Relaxed structures: ZrSnS4

In a sheet of ZrSnS4, one Sn atom in 6 was replaced by Ga or Bi. All runs used one cell of 36 atoms, in which the atoms and the in-plane lattice relaxed.

A sheet of ZrSnS4, relaxed in r2SCAN:
36
Lattice="-6.4467 11.0079 0 -6.4467 -11.0079 0 0 0 15.965" pbc="T T F"
S -6.504 -7.339 6.53
S -3.29 -5.504 6.531
S -6.504 -3.669 6.53
S -9.737 -1.835 6.531
S -3.29 -1.835 6.531
S -6.504 0 6.53
S -0.057 0 6.53
S -9.737 1.835 6.531
S -3.29 1.835 6.531
S -6.504 3.669 6.53
S -3.29 5.504 6.531
S -6.504 7.339 6.53
Sn -4.325 -7.339 7.982
Zr -7.549 -5.504 7.982
Sn -4.325 -3.669 7.982
Zr -7.549 -1.835 7.982
Zr -1.102 -1.835 7.982
Sn -10.772 0 7.982
Sn -4.325 0 7.982
Zr -7.549 1.835 7.982
Zr -1.102 1.835 7.982
Sn -4.325 3.669 7.982
Zr -7.549 5.504 7.982
Sn -4.325 7.339 7.982
S -8.594 -7.339 9.434
S -5.361 -5.504 9.432
S -8.594 -3.669 9.434
S -11.808 -1.835 9.432
S -5.361 -1.835 9.432
S -8.594 0 9.434
S -2.147 0 9.434
S -11.808 1.835 9.432
S -5.361 1.835 9.432
S -8.594 3.669 9.434
S -5.361 5.504 9.432
S -8.594 7.339 9.434

A sheet of ZrSnS4, relaxed in HSE06:
36
Lattice="-6.4212 10.9639 0 -6.4212 -10.9639 0 0 0 15.965" pbc="T T F"
S -6.479 -7.309 6.532
S -3.28 -5.482 6.538
S -6.479 -3.655 6.532
S -9.701 -1.827 6.538
S -3.28 -1.827 6.538
S -6.479 0 6.532
S -0.058 0 6.532
S -9.701 1.827 6.538
S -3.28 1.827 6.538
S -6.479 3.655 6.532
S -3.28 5.482 6.538
S -6.479 7.309 6.532
Sn -4.308 -7.309 7.982
Zr -7.519 -5.482 7.982
Sn -4.308 -3.655 7.982
Zr -7.519 -1.827 7.982
Zr -1.098 -1.827 7.982
Sn -10.729 0 7.982
Sn -4.308 0 7.982
Zr -7.519 1.827 7.982
Zr -1.098 1.827 7.982
Sn -4.308 3.655 7.982
Zr -7.519 5.482 7.982
Sn -4.308 7.309 7.982
S -8.559 -7.309 9.432
S -5.337 -5.482 9.425
S -8.559 -3.655 9.432
S -11.758 -1.827 9.425
S -5.337 -1.827 9.425
S -8.559 0 9.432
S -2.137 0 9.432
S -11.758 1.827 9.425
S -5.337 1.827 9.425
S -8.559 3.655 9.432
S -5.337 5.482 9.425
S -8.559 7.309 9.432

Ga substituting for Sn in a sheet of ZrSnS4, 1 in 6, relaxed in r2SCAN:
36
Lattice="-6.4535 10.8865 0 -6.4535 -10.8865 0 0 0 15.965" pbc="T T F"
S -0.146 -0.001 6.389
S -6.519 -7.251 6.477
S -3.29 -5.475 6.512
S -6.511 -3.573 6.549
S -3.282 -1.809 6.511
S -3.282 1.807 6.511
S -6.511 3.571 6.549
S -3.29 5.472 6.512
S -6.519 7.249 6.477
S -9.742 -1.709 6.614
S -6.535 -0.001 6.563
S -9.742 1.707 6.614
Ga -11.084 -0.001 7.671
Zr -7.545 -5.418 7.945
Zr -7.545 5.416 7.945
Zr -7.519 -9.064 7.977
Sn -10.786 -3.574 7.964
Sn -4.321 -3.635 7.958
Sn -4.346 -0.001 7.966
Sn -10.786 3.572 7.964
Sn -4.321 3.633 7.958
Zr -7.519 9.062 7.977
Zr -7.605 -1.762 8.12
Zr -7.605 1.76 8.12
S -11.799 -1.684 9.325
S -11.799 1.682 9.325
S -8.589 -7.254 9.417
S -5.366 -5.485 9.409
S -2.147 -0.001 9.418
S -5.366 5.483 9.409
S -8.589 7.252 9.417
S -8.62 -3.669 9.474
S -5.32 -1.852 9.45
S -5.32 1.85 9.45
S -8.62 3.667 9.474
S -8.326 -0.001 9.654

Ga substituting for Sn in a sheet of ZrSnS4, 1 in 6, relaxed in PBEsol:
36
Lattice="-6.3752 10.7739 0 -6.3752 -10.7739 0 0 0 15.965" pbc="T T F"
S -0.173 -0.001 6.388
S -6.466 -7.182 6.465
S -3.242 -5.415 6.493
S -6.445 -3.528 6.539
S -3.225 -1.784 6.508
S -6.483 -0.001 6.549
S -3.225 1.782 6.508
S -6.445 3.526 6.539
S -3.242 5.413 6.493
S -6.466 7.18 6.465
S -9.617 -1.689 6.595
S -9.617 1.687 6.595
Ga -10.952 -0.001 7.668
Zr -7.455 -5.36 7.942
Zr -7.455 5.358 7.942
Zr -7.417 -8.972 8
Sn -4.284 -7.235 7.951
Sn -4.262 -3.596 7.96
Sn -4.302 -0.001 7.965
Sn -4.262 3.594 7.96
Sn -4.284 7.233 7.951
Zr -7.417 8.969 8
Zr -7.519 -1.749 8.116
Zr -7.519 1.747 8.116
S -11.639 -1.654 9.335
S -11.639 1.652 9.335
S -8.468 -7.175 9.435
S -5.307 -5.431 9.416
S -2.11 -0.001 9.438
S -5.307 5.429 9.416
S -8.468 7.173 9.435
S -8.504 -3.638 9.482
S -5.269 -1.835 9.462
S -5.269 1.833 9.462
S -8.504 3.636 9.482
S -8.217 -0.001 9.66

Ga substituting for Sn in a sheet of ZrSnS4, 1 in 6, relaxed in HSE06:
36
Lattice="-6.4392 10.8245 0 -6.4392 -10.8245 0 0 0 15.965" pbc="T T F"
S -0.144 -0.001 6.384
S -6.502 -7.204 6.476
S -3.282 -5.442 6.52
S -3.278 -1.799 6.513
S -3.278 1.797 6.513
S -3.282 5.44 6.52
S -6.502 7.202 6.476
S -6.498 -3.548 6.555
S -9.712 -1.708 6.621
S -6.521 -0.001 6.576
S -9.712 1.706 6.621
S -6.498 3.545 6.555
Ga -11.052 -0.001 7.673
Zr -7.529 -5.387 7.949
Zr -7.529 5.385 7.949
Zr -7.507 -9.012 7.962
Sn -10.763 -3.553 7.964
Sn -4.313 -3.615 7.955
Sn -4.337 -0.001 7.966
Sn -10.763 3.551 7.964
Sn -4.313 3.613 7.955
Zr -7.507 9.01 7.962
Zr -7.588 -1.751 8.136
Zr -7.588 1.749 8.136
S -11.782 -1.677 9.315
S -11.782 1.675 9.315
S -8.569 -7.215 9.412
S -5.353 -5.454 9.401
S -5.302 -1.844 9.444
S -2.141 -0.001 9.407
S -5.302 1.842 9.444
S -5.353 5.452 9.401
S -8.569 7.213 9.412
S -8.602 -3.654 9.478
S -8.602 3.652 9.478
S -8.315 -0.001 9.659

Bi substituting for Sn in a sheet of ZrSnS4, 1 in 6, relaxed in r2SCAN:
36
Lattice="-6.4721 11.0707 0 -6.4721 -11.0707 0 0 0 15.965" pbc="T T F"
S -6.493 0 6.444
S -3.293 -5.515 6.532
S -6.487 -3.732 6.496
S -9.734 -1.969 6.457
S -9.734 1.969 6.457
S -6.487 3.732 6.496
S -3.293 5.515 6.532
S -6.544 -7.409 6.58
S -3.257 -1.837 6.573
S -0.183 0 6.589
S -3.257 1.837 6.573
S -6.544 7.409 6.58
Zr -7.564 -1.858 7.846
Zr -7.564 1.858 7.846
Sn -4.343 -7.337 7.982
Zr -7.579 -5.535 7.982
Sn -4.343 -3.682 7.982
Bi -10.815 0 7.982
Sn -4.343 0 7.982
Sn -4.343 3.682 7.982
Zr -7.579 5.535 7.982
Sn -4.343 7.337 7.982
Zr -1.121 -1.858 8.118
Zr -1.121 1.858 8.118
S -5.392 -5.515 9.431
S -8.613 -3.662 9.384
S -5.428 -1.837 9.39
S -8.502 0 9.374
S -5.428 1.837 9.39
S -8.613 3.662 9.384
S -5.392 5.515 9.431
S -5.423 -9.102 9.506
S -2.198 -3.732 9.468
S -2.192 0 9.519
S -2.198 3.732 9.468
S -5.423 9.102 9.506

Bi substituting for Sn in a sheet of ZrSnS4, 1 in 6, relaxed in PBEsol:
36
Lattice="-6.3945 10.9397 0 -6.3945 -10.9397 0 0 0 15.965" pbc="T T F"
S -6.349 0 6.297
S -6.383 -3.753 6.42
S -9.676 -1.962 6.379
S -9.676 1.962 6.379
S -6.383 3.753 6.42
S -3.243 -5.436 6.518
S -3.243 5.436 6.518
S -6.515 -7.388 6.648
S -3.111 -1.807 6.639
S -3.111 1.807 6.639
S -6.515 7.388 6.648
S -0.28 0 6.735
Zr -7.49 -1.84 7.615
Zr -7.49 1.84 7.615
Sn -4.29 -7.236 7.982
Zr -7.488 -5.47 7.982
Sn -4.29 -3.625 7.982
Bi -10.685 0 7.982
Sn -4.29 0 7.982
Sn -4.29 3.625 7.982
Zr -7.488 5.47 7.982
Sn -4.29 7.236 7.982
Zr -1.091 -1.84 8.348
Zr -1.091 1.84 8.348
S -8.301 0 9.228
S -8.461 -3.551 9.316
S -5.47 -1.807 9.324
S -5.47 1.807 9.324
S -8.461 3.551 9.316
S -5.338 -5.436 9.445
S -5.338 5.436 9.445
S -2.198 -3.753 9.543
S -2.198 3.753 9.543
S -5.299 -8.978 9.584
S -5.299 8.978 9.584
S -2.232 0 9.667
